Relaxed structures: ErOF

Biaxial strain was applied to ErOF in the (0001) plane. Positive strain is tensile. The atoms and the rest of the lattice relaxed, so that the only stress is the imposed one.

ErOF (R-3m), spin-polarized, relaxed in PBEsol (VASP):
{"group": "R-3m", "cell": {"a": 3.761, "c": 18.772}, "sites": [["Er", "6c", 0, 0, 0.2412], ["F", "6c", 0, 0, 0.371], ["O", "6c", 0, 0, 0.1218]]}

ErOF (R-3m), -1% biaxial strain in the (0001) plane, spin-polarized, relaxed in PBEsol (VASP):
{"group": "R-3m", "cell": {"a": 3.723, "c": 18.965}, "sites": [["Er", "6c", 0, 0, 0.2412], ["F", "6c", 0, 0, 0.3707], ["O", "6c", 0, 0, 0.1224]]}

ErOF (R-3m), +2% biaxial strain in the (0001) plane, spin-polarized, relaxed in PBEsol (VASP):
{"group": "R-3m", "cell": {"a": 3.836, "c": 18.418}, "sites": [["Er", "6c", 0, 0, 0.2413], ["F", "6c", 0, 0, 0.3718], ["O", "6c", 0, 0, 0.1208]]}
